Relaxed structures: SnS2

In SnS2, one Sn atom in 16 was replaced by Ge or Mo. All runs used one cell of 48 atoms, in which the atoms and the lattice relaxed.

Ge substituting for Sn in SnS2 (Fd-3m), 1 in 16, relaxed in HSE06:
{"group": "R-3m", "cell": {"a": 14.737, "c": 17.87}, "sites": [["Ge", "3b", 0, 0, 0.5], ["S", "6c", 0, 0, 0.2563], ["S", "18h", 0.0015, 0.5008, 0.7479], ["S", "18h", 0.078, 0.156, 0.4221], ["S", "18h", 0.0857, 0.1714, 0.9175], ["S", "36i", 0.0049, 0.2517, 0.7477], ["Sn", "9d", 0, 0.5, 0.5], ["Sn", "18f", 0, 0.25, 0], ["Sn", "18h", 0.0833, 0.1667, 0.6633]]}

Ge substituting for Sn in SnS2 (Fd-3m), 1 in 16, relaxed in PBEsol:
{"group": "R-3m", "cell": {"a": 14.647, "c": 17.756}, "sites": [["Ge", "3b", 0, 0, 0.5], ["S", "6c", 0, 0, 0.2543], ["S", "18h", 0.0017, 0.5009, 0.7502], ["S", "18h", 0.0794, 0.1587, 0.423], ["S", "18h", 0.0842, 0.1684, 0.9167], ["S", "36i", 0.0021, 0.2504, 0.7484], ["Sn", "9d", 0, 0.5, 0.5], ["Sn", "18f", 0, 0.2498, 0], ["Sn", "18h", 0.0834, 0.1667, 0.6633]]}

Ge substituting for Sn in SnS2 (Fd-3m), 1 in 16, relaxed in r2SCAN:
{"group": "R-3m", "cell": {"a": 14.753, "c": 17.9}, "sites": [["Ge", "3b", 0, 0, 0.5], ["S", "6c", 0, 0, 0.2554], ["S", "18h", 0.0015, 0.5008, 0.7487], ["S", "18h", 0.0786, 0.1572, 0.4222], ["S", "18h", 0.0852, 0.1703, 0.9172], ["S", "36i", 0.0038, 0.2512, 0.748], ["Sn", "9d", 0, 0.5, 0.5], ["Sn", "18f", 0, 0.2499, 0], ["Sn", "18h", 0.0833, 0.1666, 0.6635]]}

Mo substituting for Sn in SnS2 (Fd-3m), 1 in 16, spin-polarized, relaxed in HSE06:
{"group": "R-3m", "cell": {"a": 14.747, "c": 17.986}, "sites": [["Mo", "3b", 0, 0, 0.5], ["S", "6c", 0, 0, 0.2553], ["S", "18h", 0.0011, 0.5006, 0.7471], ["S", "18h", 0.0777, 0.1555, 0.4191], ["S", "18h", 0.0857, 0.1714, 0.9177], ["S", "36i", 0.0053, 0.2525, 0.7483], ["Sn", "9d", 0, 0.5, 0.5], ["Sn", "18f", 0, 0.2497, 0], ["Sn", "18h", 0.0838, 0.1675, 0.6652]]}

Mo substituting for Sn in SnS2 (Fd-3m), 1 in 16, spin-polarized, relaxed in PBEsol:
{"group": "R-3m", "cell": {"a": 14.657, "c": 17.869}, "sites": [["Mo", "3b", 0, 0, 0.5], ["S", "6c", 0, 0, 0.2532], ["S", "18h", 0.0016, 0.5008, 0.7496], ["S", "18h", 0.0781, 0.1562, 0.4213], ["S", "18h", 0.0842, 0.1684, 0.9169], ["S", "36i", 0.0024, 0.2512, 0.7491], ["Sn", "9d", 0, 0.5, 0.5], ["Sn", "18f", 0, 0.2496, 0], ["Sn", "18h", 0.084, 0.168, 0.6652]]}

Mo substituting for Sn in SnS2 (Fd-3m), 1 in 16, spin-polarized, relaxed in r2SCAN:
{"group": "R-3m", "cell": {"a": 14.765, "c": 18.013}, "sites": [["Mo", "3b", 0, 0, 0.5], ["S", "6c", 0, 0, 0.2543], ["S", "18h", 0.0012, 0.5006, 0.7479], ["S", "18h", 0.0781, 0.1562, 0.4194], ["S", "18h", 0.0852, 0.1703, 0.9174], ["S", "36i", 0.0042, 0.2521, 0.7487], ["Sn", "9d", 0, 0.5, 0.5], ["Sn", "18f", 0, 0.2497, 0], ["Sn", "18h", 0.0838, 0.1676, 0.6654]]}
